Crystal record: Ca2MgAg4In3 (P-4m2)

Ca2MgAg4In3 was modelled from Ca2MgAu4Ga3 (P-4m2) by replacing Au by Ag, then replacing Ga by In.

Our DFT code relaxed the cell in r2SCAN, with our DFT code's soft PAW datasets, plane waves to 500 eV, Gaussian smearing of 0.1 eV. A copy was also relaxed with the hybrid HSE06 (our DFT code) and PBEsol (our DFT code).

Computing times, on virtual CPUs of a shared AMD EPYC server
Method | k-points | One run
r2SCAN (our DFT code) | 7×7×3 | 81 s on 1 CPU
PBEsol (our DFT code) | 7×7×3 | 41 s on 1 CPU
r2SCAN+rVV10 (VASP) | 7×7×3 | not given
HSEsol (our DFT code) | 7×7×3 | 74 s on 6 CPUs
HSE06 (our DFT code) | 7×7×3 | 53 s on 8 CPUs
One run is the wall time to compute the 10-atom cell from scratch, at fixed geometry with those k-points, plus any analysis of its bands, orbitals and charges, which differs between methods.

r2SCAN: This metal's shear constants change too much with the k-mesh or smearing to give. HSE06 tends to make a metal's bands too wide and its moments too large, so a GGA is often nearer to measurement. The density of states is a broadened average over interpolated bands, and can be 20% or more from the value at the Fermi level itself.

The crystal is tetragonal (P-4m2). Its primitive cell in JSON:
{"lattice_angstrom": [[4.3401, 0.0, 0.0], [0.0, 4.3401, 0.0], [0.0, 0.0, 12.5634]], "species": ["Mg", "Ca", "Ca", "In", "In", "In", "Ag", "Ag", "Ag", "Ag"], "fractional": [[0.0, 0.0, 0.0], [0.0, 0.5, 0.2492], [0.5, 0.0, 0.7508], [0.5, 0.5, 0.0], [0.0, 0.5, 0.6406], [0.5, 0.0, 0.3594], [0.5, 0.5, 0.5], [0.0, 0.0, 0.5], [0.0, 0.5, 0.8566], [0.5, 0.0, 0.1434]]}

Property | r2SCAN | HSE06 | PBEsol
Formation energy (eV/atom) | −0.270 | −0.241 | −0.253
Volume per atom (Å³) | 23.67 | 24.20 | 23.00
Density of states at E_F (states/eV per atom) | 0.51 | 0.47 | 0.53
Highest phonon at Γ (cm⁻¹) | n/a | 217 | 232

It has no band gap in r2SCAN. It has none in HSEsol or HSE06 either. r2SCAN+D4 in our DFT code has no result, as its dispersion term jumps near this geometry.

At 0 K, the machine-learned potential PET-MAD-S 1.6 finds almost no stiffness against one strain.